Relaxed structures: GaP

The amount of Ge in GaP was varied, by putting it in place of one P atom in cells of 32, 16 and 8 atoms. In each cell the atoms and the lattice relaxed.

Ge substituting for P in GaP (F-43m), 6.25% Ge, relaxed in PBE (VASP):
{"group": "I-43m", "cell": {"a": 11.043}, "sites": [["Ga", "8c", 0.1269, 0.1269, 0.1269], ["Ga", "24g", 0.1242, 0.1242, 0.6254], ["Ge", "2a", 0, 0, 0], ["P", "6b", 0, 0, 0.5], ["P", "24g", 0.0005, 0.2512, 0.2512]]}

Ge substituting for P in GaP (F-43m), 12.5% Ge, relaxed in PBE (VASP):
{"group": "F-43m", "cell": {"a": 11.079}, "sites": [["Ga", "16e", 0.1235, 0.1235, 0.6235], ["Ga", "16e", 0.125, 0.125, 0.125], ["Ge", "4d", 0.25, 0.25, 0.75], ["P", "4c", 0.25, 0.25, 0.25], ["P", "24f", 0, 0, 0.2505]]}
